Relaxed structures: CoAg2Cu2

Films of CoAg2Cu2 were cut with (001) or (101) faces. Each has the bulk's composition, and bare surfaces. Indices refer to the conventional cell of the ordered crystal (I4/mmm). The in-plane lattice was held at the bulk's, and all atoms relaxed.

The (001) surface of CoAg2Cu2 (I4/mmm), 9.0 Å film, spin-polarized, relaxed in r2SCAN (VASP):
5
Lattice="2.7713 0 0 0 2.7713 0 0 0 19.8333" pbc="T T F"
Ag 0 0 6.486
Cu 1.386 1.386 8.344
Co 0 0 9.917
Cu 1.386 1.386 11.489
Ag 0 0 13.347

The (001) surface of CoAg2Cu2 (I4/mmm), 9.0 Å film, spin-polarized, relaxed in PBEsol (VASP):
5
Lattice="2.7251 0 0 0 2.7251 0 0 0 19.8333" pbc="T T F"
Ag 0 0 6.504
Cu 1.363 1.363 8.362
Co 0 0 9.917
Cu 1.363 1.363 11.471
Ag 0 0 13.329

The (101) surface of CoAg2Cu2 (I4/mmm), 8.1 Å film, spin-polarized, relaxed in PBEsol (VASP):
15
Lattice="2.7251 0 0 -1.3625 9.06 0 0 0 20.6065" pbc="T T F"
Cu 0 1.329 6.775
Ag 0 5.71 7.032
Ag 1.363 3.295 7.86
Co 0 8.751 7.927
Cu 1.363 7.012 8.844
Cu 0 1.255 9.242
Ag 0 4.982 9.766
Co 0 8.455 10.303
Ag 1.363 2.869 10.841
Cu 1.363 6.596 11.364
Cu 0 0.839 11.762
Ag 0 4.556 12.747
Co 0 8.16 12.68
Ag 1.363 2.141 13.575
Cu 1.363 6.522 13.832
